Relaxed structures: Fe2Ni

In Fe2Ni, every Ni atom was replaced by Co, Pd or Pt. Each began in the structure of Fe2Ni, and the atoms and the lattice relaxed within its symmetry.

Fe2Co (I4/mmm), spin-polarized, not the ground state, relaxed in PBEsol (VASP):
{"group": "I4/mmm", "cell": {"a": 2.429, "c": 10.615}, "sites": [["Co", "2a", 0, 0, 0], ["Fe", "4e", 0, 0, 0.3376]]}

Fe2Pt (I4/mmm), spin-polarized, relaxed in PBEsol (VASP):
{"group": "I4/mmm", "cell": {"a": 2.893, "c": 9.12}, "sites": [["Fe", "4e", 0, 0, 0.3209], ["Pt", "2a", 0, 0, 0]]}

Fe2Pd (I4/mmm), held on the lattice of Fe2Ni, spin-polarized, relaxed in PBEsol (VASP):
{"group": "I4/mmm", "cell": {"a": 2.442, "c": 10.939}, "sites": [["Fe", "4e", 0, 0, 0.3197], ["Pd", "2a", 0, 0, 0]]}
